Monoclinic LiBa2AlS4 from first principles

The starting structure is a calculated one from the Open Quantum Materials Database.

Our DFT code relaxed the cell in HSE06, with our DFT code's soft PAW datasets, plane waves to 420 eV, Gaussian smearing of 0.02 eV. A copy was also relaxed with r2SCAN (our DFT code) and the machine-learned potential PET-OMat-S.

Computing times, on virtual CPUs of a shared AMD EPYC server
Method | k-points | One run
HSE06 (our DFT code) | 4×4×3 | 2.3 min on 2 CPUs
r2SCAN (our DFT code) | 4×4×3 | 1.7 min on 1 CPU
r2SCAN+D4 (our DFT code) | 4×4×3 | 66 s on 1 CPU
HSE03 (VASP) | 2×2×2 | not given
PET-OMat-S | n/a | under 1 s on 1 CPU
One run is the wall time to compute the 16-atom cell from scratch, at fixed geometry with those k-points, plus any analysis of its bands, orbitals and charges, which differs between methods.

The formation energy's elemental references include the S8 molecule.

{"space_group": "P21/m (No. 11)", "abc_angstrom": [7.22, 6.982, 8.231], "angles": [90, 106.51, 90], "sites": [["Li", "2e", 0.2164, 0.75, 0.3048], ["Al", "2e", 0.7789, 0.25, 0.1969], ["S", "2e", 0.3912, 0.75, 0.0801], ["S", "2e", 0.6, 0.25, 0.3839], ["S", "4f", 0.9862, 0.0036, 0.253], ["Ba", "2e", 0.257, 0.25, 0.564], ["Ba", "2e", 0.2399, 0.25, 0.0592]]}

Ba has 6 S at 3.15 to 3.29 Å; Li has 4 S at 2.38 to 2.53 Å; Al has 4 S at 2.24 to 2.27 Å.

Band gap (eV): HSE06 gives 3.21, r2SCAN gives 2.68
Formation energy (eV/atom): HSE06 gives −1.903, r2SCAN gives −2.010, PET-OMat-S gives −1.719
Volume per atom (Å³): HSE06 gives 24.86, r2SCAN gives 25.00, PET-OMat-S gives 25.38
Bulk modulus (GPa): PET-OMat-S gives 42
Harmonic-mean electron mass (m_e): r2SCAN gives 0.505
Harmonic-mean hole mass (m_e): r2SCAN gives 0.82

In HSE06 the gap is indirect.

At 0 K, PBEsol in our DFT code finds no imaginary vibration at the zone centre.